Relaxed structures: Cs2AuBr7

Films of Cs2AuBr7 with (100) faces were cut to different thicknesses. Each has the bulk's composition, and bare surfaces. Indices refer to the conventional cell of the ordered crystal (I4/mmm). The in-plane lattice was held at the bulk's, and all atoms relaxed.

Cs2AuBr7 (I4/mmm), relaxed in PBEsol:
{"group": "I4/mmm", "cell": {"a": 7.953, "c": 11.197}, "sites": [["Au", "2a", 0, 0, 0], ["Br", "2b", 0, 0, 0.5], ["Br", "4e", 0, 0, 0.2718], ["Br", "8h", 0.2187, 0.2187, 0], ["Cs", "4d", 0, 0.5, 0.25]]}

The (100) surface of Cs2AuBr7 (I4/mmm), 4.0 Å film, relaxed in HSE06:
10
Lattice="8.2148 0 0 0 11.7311 0 0 0 16.4791" pbc="T T F"
Br 2.362 5.866 6.517
Br 5.853 5.866 6.517
Br 4.107 0 8.24
Br 4.107 2.539 8.24
Cs 0 3.457 8.24
Au 4.107 5.866 8.24
Cs 0 8.274 8.24
Br 4.107 9.192 8.24
Br 2.362 5.866 9.962
Br 5.853 5.866 9.962

The (100) surface of Cs2AuBr7 (I4/mmm), 4.0 Å film, relaxed in PBEsol:
10
Lattice="7.9525 0 0 0 11.196 0 0 0 16.4791" pbc="T T F"
Br 2.228 5.598 6.515
Br 5.725 5.598 6.515
Br 3.976 0 8.24
Br 3.976 2.544 8.24
Cs 0 3.249 8.24
Au 3.976 5.598 8.24
Cs 0 7.947 8.24
Br 3.976 8.652 8.24
Br 2.228 5.598 9.964
Br 5.725 5.598 9.964

The (100) surface of Cs2AuBr7 (I4/mmm), 4.0 Å film, relaxed in r2SCAN:
10
Lattice="8.1115 0 0 0 11.4606 0 0 0 16.4791" pbc="T T F"
Br 2.299 5.73 6.506
Br 5.813 5.73 6.506
Br 4.056 0 8.24
Br 4.056 2.562 8.24
Cs 0 3.322 8.24
Au 4.056 5.73 8.24
Cs 0 8.139 8.24
Br 4.056 8.898 8.24
Br 2.299 5.73 9.973
Br 5.813 5.73 9.973

The (100) surface of Cs2AuBr7 (I4/mmm), 8.0 Å film, relaxed in HSE06:
20
Lattice="8.2148 0 0 0 11.7311 0 0 0 20.4561" pbc="T T F"
Br 2.338 5.866 6.533
Br 5.877 5.866 6.533
Br 4.107 0 8.075
Br 4.107 2.533 8.177
Au 4.107 5.866 8.224
Br 4.107 9.198 8.177
Cs 0 3.286 8.511
Cs 0 8.445 8.511
Br 2.402 5.866 9.98
Br 5.813 5.866 9.98
Br 1.705 0 10.476
Br 6.509 0 10.476
Cs 4.107 2.58 11.946
Cs 4.107 9.151 11.946
Au 0 0 12.232
Br 0 3.332 12.28
Br 0 8.399 12.28
Br 0 5.866 12.381
Br 1.77 0 13.923
Br 6.445 0 13.923

The (100) surface of Cs2AuBr7 (I4/mmm), 8.0 Å film, relaxed in PBEsol:
20
Lattice="7.9525 0 0 0 11.196 0 0 0 20.4561" pbc="T T F"
Br 2.182 5.598 6.693
Br 5.77 5.598 6.693
Br 3.976 0 8.086
Br 3.976 2.541 8.189
Br 3.976 8.655 8.189
Au 3.976 5.598 8.38
Cs 0 3.112 8.564
Cs 0 8.084 8.564
Br 2.271 5.598 10.149
Br 5.682 5.598 10.149
Br 1.706 0 10.307
Br 6.247 0 10.307
Cs 3.976 2.486 11.892
Cs 3.976 8.71 11.892
Au 0 0 12.076
Br 0 3.057 12.267
Br 0 8.139 12.267
Br 0 5.598 12.37
Br 1.794 0 13.763
Br 6.158 0 13.763

The (100) surface of Cs2AuBr7 (I4/mmm), 8.0 Å film, relaxed in r2SCAN:
20
Lattice="8.1115 0 0 0 11.4606 0 0 0 20.4561" pbc="T T F"
Br 2.264 5.73 6.59
Br 5.847 5.73 6.59
Br 4.056 0 8.048
Br 4.056 2.556 8.171
Br 4.056 8.904 8.171
Au 4.056 5.73 8.288
Cs 0 3.165 8.516
Cs 0 8.296 8.516
Br 2.34 5.73 10.06
Br 5.772 5.73 10.06
Br 1.716 0 10.396
Br 6.395 0 10.396
Cs 4.056 2.565 11.94
Cs 4.056 8.895 11.94
Au 0 0 12.168
Br 0 3.174 12.285
Br 0 8.287 12.285
Br 0 5.73 12.408
Br 1.792 0 13.866
Br 6.32 0 13.866

The (100) surface of Cs2AuBr7 (I4/mmm), 11.9 Å film, relaxed in HSE06:
30
Lattice="8.2148 0 0 0 11.7311 0 0 0 24.433" pbc="T T F"
Br 2.34 5.866 6.372
Br 5.875 5.866 6.372
Br 4.107 0 8.094
Au 4.107 5.866 8.062
Br 4.107 2.533 8.219
Br 4.107 9.198 8.219
Cs 0 3.246 8.377
Cs 0 8.485 8.377
Br 2.397 5.866 9.814
Br 5.818 5.866 9.814
Br 1.725 0 10.484
Br 6.489 0 10.484
Au 0 0 12.216
Cs 4.107 2.78 12.216
Br 0 3.335 12.216
Br 0 5.866 12.216
Br 0 8.396 12.216
Cs 4.107 8.951 12.216
Br 1.725 0 13.949
Br 6.489 0 13.949
Br 2.397 5.866 14.619
Br 5.818 5.866 14.619
Cs 0 3.246 16.056
Cs 0 8.485 16.056
Br 4.107 2.533 16.214
Br 4.107 9.198 16.214
Br 4.107 0 16.339
Au 4.107 5.866 16.371
Br 2.34 5.866 18.061
Br 5.875 5.866 18.061

The (100) surface of Cs2AuBr7 (I4/mmm), 11.9 Å film, relaxed in PBEsol:
30
Lattice="7.9525 0 0 0 11.196 0 0 0 24.433" pbc="T T F"
Br 2.185 5.598 6.556
Br 5.768 5.598 6.556
Br 3.976 0 8.192
Au 3.976 5.598 8.237
Br 3.976 2.54 8.334
Br 3.976 8.656 8.334
Cs 0 3.064 8.485
Cs 0 8.132 8.485
Br 2.268 5.598 10.002
Br 5.685 5.598 10.002
Br 1.734 0 10.469
Br 6.218 0 10.469
Au 0 0 12.216
Cs 3.976 2.666 12.216
Br 0 3.055 12.216
Br 0 5.598 12.216
Br 0 8.141 12.216
Cs 3.976 8.53 12.216
Br 1.734 0 13.964
Br 6.218 0 13.964
Br 2.268 5.598 14.431
Br 5.685 5.598 14.431
Cs 0 3.064 15.948
Cs 0 8.132 15.948
Br 3.976 2.54 16.099
Br 3.976 8.656 16.099
Br 3.976 0 16.241
Au 3.976 5.598 16.196
Br 2.185 5.598 17.877
Br 5.768 5.598 17.877

The (100) surface of Cs2AuBr7 (I4/mmm), 11.9 Å film, relaxed in r2SCAN:
30
Lattice="8.1115 0 0 0 11.4606 0 0 0 24.433" pbc="T T F"
Br 2.265 5.73 6.446
Br 5.846 5.73 6.446
Br 4.056 0 8.098
Au 4.056 5.73 8.141
Br 4.056 2.556 8.25
Br 4.056 8.905 8.25
Cs 0 3.125 8.411
Cs 0 8.336 8.411
Br 2.339 5.73 9.911
Br 5.772 5.73 9.911
Br 1.742 0 10.469
Br 6.37 0 10.469
Au 0 0 12.216
Cs 4.056 2.762 12.216
Br 0 3.176 12.216
Br 0 5.73 12.216
Br 0 8.284 12.216
Cs 4.056 8.699 12.216
Br 1.742 0 13.964
Br 6.37 0 13.964
Br 2.339 5.73 14.522
Br 5.772 5.73 14.522
Cs 0 3.125 16.022
Cs 0 8.336 16.022
Br 4.056 2.556 16.183
Br 4.056 8.905 16.183
Br 4.056 0 16.335
Au 4.056 5.73 16.292
Br 2.265 5.73 17.987
Br 5.846 5.73 17.987

The (100) surface of Cs2AuBr7 (I4/mmm), 15.9 Å film, relaxed in HSE06:
40
Lattice="8.2148 0 0 0 11.7311 0 0 0 28.4099" pbc="T T F"
Br 2.339 5.866 6.341
Br 5.876 5.866 6.341
Br 4.107 0 8.008
Au 4.107 5.866 8.029
Br 4.107 2.533 8.133
Br 4.107 9.198 8.133
Cs 0 3.241 8.348
Cs 0 8.491 8.348
Br 2.397 5.866 9.783
Br 5.818 5.866 9.783
Br 1.722 0 10.372
Br 6.492 0 10.372
Au 0 0 12.104
Cs 4.107 2.835 12.079
Cs 4.107 8.896 12.079
Br 0 3.335 12.182
Br 0 5.866 12.174
Br 0 8.396 12.182
Br 1.732 0 13.831
Br 6.483 0 13.831
Br 2.376 5.866 14.579
Br 5.839 5.866 14.579
Br 4.107 0 16.235
Br 4.107 2.531 16.228
Br 4.107 9.201 16.228
Cs 0 3.031 16.331
Au 4.107 5.866 16.306
Cs 0 8.7 16.331
Br 2.385 5.866 18.038
Br 5.83 5.866 18.038
Br 1.71 0 18.627
Br 6.504 0 18.627
Cs 4.107 2.625 20.062
Cs 4.107 9.106 20.062
Br 0 3.332 20.277
Br 0 8.399 20.277
Au 0 0 20.381
Br 0 5.866 20.402
Br 1.769 0 22.069
Br 6.446 0 22.069

The (100) surface of Cs2AuBr7 (I4/mmm), 15.9 Å film, relaxed in PBEsol:
40
Lattice="7.9525 0 0 0 11.196 0 0 0 28.4099" pbc="T T F"
Br 2.183 5.598 6.582
Br 5.77 5.598 6.582
Br 3.976 0 8.172
Br 3.976 2.54 8.313
Au 3.976 5.598 8.264
Br 3.976 8.656 8.313
Cs 0 3.065 8.513
Cs 0 8.131 8.513
Br 2.267 5.598 10.03
Br 5.685 5.598 10.03
Br 1.731 0 10.408
Br 6.221 0 10.408
Au 0 0 12.151
Cs 3.976 2.725 12.173
Br 0 5.598 12.245
Cs 3.976 8.471 12.173
Br 0 3.057 12.262
Br 0 8.139 12.262
Br 1.741 0 13.892
Br 6.212 0 13.892
Br 2.235 5.598 14.518
Br 5.717 5.598 14.518
Br 3.976 2.541 16.148
Br 3.976 8.655 16.148
Br 3.976 0 16.165
Cs 0 2.873 16.237
Cs 0 8.323 16.237
Au 3.976 5.598 16.259
Br 2.245 5.598 18.002
Br 5.708 5.598 18.002
Br 1.709 0 18.38
Br 6.244 0 18.38
Cs 3.976 2.533 19.897
Cs 3.976 8.663 19.897
Au 0 0 20.146
Br 0 3.058 20.097
Br 0 8.138 20.097
Br 0 5.598 20.238
Br 1.794 0 21.828
Br 6.159 0 21.828

The (100) surface of Cs2AuBr7 (I4/mmm), 15.9 Å film, relaxed in r2SCAN:
40
Lattice="8.1115 0 0 0 11.4606 0 0 0 28.4099" pbc="T T F"
Br 2.264 5.73 6.442
Br 5.847 5.73 6.442
Br 4.056 0 8.033
Au 4.056 5.73 8.136
Br 4.056 2.556 8.187
Br 4.056 8.905 8.187
Cs 0 3.125 8.409
Cs 0 8.336 8.409
Br 2.338 5.73 9.907
Br 5.773 5.73 9.907
Br 1.74 0 10.374
Br 6.372 0 10.374
Au 0 0 12.118
Cs 4.056 2.805 12.134
Cs 4.056 8.656 12.134
Br 0 3.177 12.23
Br 0 5.73 12.216
Br 0 8.283 12.23
Br 1.744 0 13.863
Br 6.368 0 13.863
Br 2.312 5.73 14.547
Br 5.799 5.73 14.547
Br 4.056 0 16.194
Br 4.056 2.553 16.18
Br 4.056 8.908 16.18
Cs 0 2.926 16.276
Au 4.056 5.73 16.292
Cs 0 8.535 16.276
Br 2.316 5.73 18.036
Br 5.796 5.73 18.036
Br 1.717 0 18.503
Br 6.394 0 18.503
Cs 4.056 2.606 20.001
Cs 4.056 8.855 20.001
Br 0 3.174 20.223
Br 0 8.286 20.223
Au 0 0 20.274
Br 0 5.73 20.377
Br 1.791 0 21.968
Br 6.32 0 21.968
